Ba2Mg3Sb2O2 (I4/mmm)

This crystal was built from Ba2Mn3Sb2O2 (I4/mmm) by replacing Mn by Mg.

Structure relaxed by PBEsol in the program VASP. Also run on that structure: G0W0@r2SCAN (VASP) and rMS-RPBEl (VASP). Relaxed separately: the machine-learned potential PET-OMat-S.

Computing times, on virtual CPUs of a shared Intel Xeon server
Method | k-points | One run
PBEsol (VASP) | 7×7×7 | 1.7 min on 2 CPUs
rMS-RPBEl (VASP) | 7×7×7 | 8.6 min on 2 CPUs
HSE06 (VASP) | 4×4×4 | 6.3 min on 16 CPUs
G0W0@r2SCAN (VASP) | 4×4×4 | 50 min on 16 CPUs
evGW@r2SCAN (VASP) | 3×3×3 | 19 min on 16 CPUs
PET-OMat-S | n/a | under 1 s on 1 CPU
One run is the wall time to compute the 9-atom cell from scratch, at fixed geometry with those k-points, plus any analysis of its bands, orbitals and charges, which differs between methods.

The G0W0@r2SCAN gap is rough, as its basis and k-mesh aren't fully converged. Spin-orbit coupling is left out of the properties listed below, though the crystal holds Sb. rMS-RPBEl is a regularised meta-GGA “made simple”, meant for molecules on metals. rMS-RPBEl typically makes a semiconductor's gap 0.8 eV too narrow.

data_Ba2Mg3Sb2O2
_symmetry_space_group_name_H-M 'I4/mmm'
_symmetry_Int_Tables_number 139
_cell_length_a 4.38
_cell_length_b 4.38
_cell_length_c 20.885
_cell_angle_alpha 90
_cell_angle_beta 90
_cell_angle_gamma 90
loop_
_atom_site_label
_atom_site_fract_x
_atom_site_fract_y
_atom_site_fract_z
O1 0 0.5 0
Mg1 0 0 0
Mg2 0 0.5 0.25
Sb1 0 0 0.1639
Ba1 0 0 0.4201

Ba has 4 O at 2.75 Å.

Property | Method and value
Band gap (eV) | PBEsol gives 0.86, G0W0@r2SCAN gives 1.80, rMS-RPBEl gives 1.04
Formation energy (eV/atom) | PBEsol gives −1.594
Volume per atom (Å³) | PBEsol gives 22.25, PET-OMat-S gives 23.34
Bulk modulus (GPa) | PET-OMat-S gives 50
Harmonic-mean electron mass (m_e) | PBEsol gives 0.264, rMS-RPBEl gives 0.274
Harmonic-mean hole mass (m_e) | PBEsol gives 0.34, rMS-RPBEl gives 0.36

In PBEsol the gap is indirect; the valence edge is mainly Sb p. evGW@r2SCAN tends to overestimate gaps. The self-consistent evGW@r2SCAN in the program VASP gives a band gap of 1.92 eV.

At 0 K, PET-OMat-S finds no imaginary vibration in a supercell of 36 atoms.